Relaxed structures: FeCo2Ni3

Films of FeCo2Ni3 with (110) faces were cut to different thicknesses. Each has the bulk's composition, and bare surfaces. The in-plane lattice was held at the bulk's, and all atoms relaxed.

The (110) surface of FeCo2Ni3 (P4mm), 3.5 Å film, spin-polarized, relaxed in PBEsol:
12
Lattice="10.5485 0 0 0 3.4593 0 0 0 14.7296" pbc="T T F"
Fe 5.289 0 6.426
Ni 1.777 0 6.568
Ni 8.755 0 6.558
Co 3.568 1.73 6.604
Ni 6.998 1.73 6.565
Co 10.532 1.73 6.62
Co 3.568 0 8.126
Co 10.532 0 8.11
Ni 6.998 0 8.165
Ni 1.777 1.73 8.161
Ni 8.755 1.73 8.172
Fe 5.289 1.73 8.304

The (110) surface of FeCo2Ni3 (P4mm), 5.2 Å film, spin-polarized, relaxed in PBEsol:
18
Lattice="10.5485 0 0 0 3.4593 0 0 0 16.4593" pbc="T T F"
Fe 5.271 0 6.468
Ni 8.809 0 6.548
Ni 7.052 1.73 6.543
Co 10.541 1.73 6.547
Ni 1.736 0 6.55
Co 3.533 1.73 6.563
Co 3.466 0 8.23
Ni 7.026 0 8.23
Co 10.524 0 8.23
Ni 1.745 1.73 8.23
Fe 5.298 1.73 8.23
Ni 8.815 1.73 8.23
Ni 1.736 0 9.909
Ni 8.809 0 9.912
Co 3.533 1.73 9.896
Ni 7.052 1.73 9.916
Co 10.541 1.73 9.912
Fe 5.271 0 9.991

The (110) surface of FeCo2Ni3 (P4mm), 6.9 Å film, spin-polarized, relaxed in PBEsol:
24
Lattice="10.5485 0 0 0 3.4593 0 0 0 18.1889" pbc="T T F"
Fe 5.278 0 6.44
Ni 8.799 0 6.549
Ni 7.054 1.73 6.544
Ni 1.751 0 6.566
Co 3.532 1.73 6.584
Co 10.535 1.73 6.584
Co 3.491 0 8.198
Ni 7.026 0 8.21
Co 10.527 0 8.183
Ni 1.746 1.73 8.23
Fe 5.296 1.73 8.214
Ni 8.804 1.73 8.228
Ni 1.746 0 9.959
Fe 5.296 0 9.975
Ni 8.804 0 9.961
Co 3.491 1.73 9.991
Ni 7.026 1.73 9.979
Co 10.527 1.73 10.006
Co 3.532 0 11.604
Ni 7.054 0 11.645
Co 10.535 0 11.605
Ni 1.751 1.73 11.623
Ni 8.799 1.73 11.64
Fe 5.278 1.73 11.749
